Relaxed structures: CoNiSi4

Films of CoNiSi4 were cut with (001) or (100) faces. Each has the bulk's composition, and bare surfaces. Indices refer to the conventional cell of the ordered crystal (C2/m). On the cubic axes of the simpler crystal in which Co and Ni aren't told apart, (001) is of the type {311} and (100) is of the type {111}. The in-plane lattice was held at the bulk's, and all atoms relaxed.

CoNiSi4 (C2/m), relaxed in PBEsol (GPAW):
{"group": "C2/m", "cell": {"a": 12.536, "b": 3.778, "c": 6.55, "beta": 100.13}, "sites": [["Co", "4i", 0.1243, 0, 0.3725], ["Ni", "4i", 0.1257, 0.5, 0.8752], ["Si", "4i", 0.0624, 0, 0.683], ["Si", "4i", 0.0625, 0.5, 0.1897], ["Si", "4i", 0.1868, 0, 0.0654], ["Si", "4i", 0.1881, 0.5, 0.5581]]}

The (001) surface of CoNiSi4 (C2/m), 12.9 Å film, relaxed in PBEsol (GPAW):
24
Lattice="6.5466 -0.0002 0 -1.0901 3.6174 0 0 0 25.0233" pbc="T T F"
Si 2.196 0.662 6.566
Ni 4.392 1.323 6.902
Si 0.07 1.994 7.183
Si 4.389 3.296 8.053
Co 1.1 0.332 8.562
Si 3.28 0.988 8.881
Si 1.089 2.301 9.676
Co 3.28 2.961 10.091
Si 5.444 3.614 10.487
Si 4.366 1.316 11.274
Ni -0.01 1.97 11.735
Si 2.181 2.63 12.069
Si 1.068 0.322 12.954
Ni 3.259 0.982 13.288
Si 5.43 1.636 13.75
Si 3.261 2.956 14.537
Co 5.425 3.608 14.933
Si 2.16 0.651 15.347
Si -0.031 1.964 16.142
Co 2.149 2.62 16.462
Si 4.316 3.274 16.97
Si 3.18 0.958 17.84
Ni 5.404 1.628 18.121
Si 1.053 2.29 18.457

The (100) surface of CoNiSi4 (C2/m), 12.3 Å film, relaxed in PBEsol (GPAW):
24
Lattice="3.7781 0 0 0 6.5502 0 0 0 23.7785" pbc="T T F"
Si 1.889 1.15 6.607
Si 0 4.336 6.58
Ni 1.889 5.476 7.242
Co 0 2.201 7.295
Si 0 0.03 7.993
Si 1.889 3.282 8.053
Si 0 2.224 9.578
Si 1.889 5.445 9.559
Ni 0 0.003 10.324
Co 1.889 3.304 10.377
Si 1.889 1.123 11.105
Si 0 4.363 11.13
Si 0 6.531 12.648
Si 1.889 3.221 12.674
Co 1.889 1.04 13.401
Ni 0 4.34 13.455
Si 0 2.12 14.2
Si 1.889 5.449 14.219
Si 1.889 1.061 15.726
Si 0 4.314 15.785
Co 0 2.143 16.483
Ni 1.889 5.418 16.537
Si 0 0.008 17.199
Si 1.889 3.193 17.172
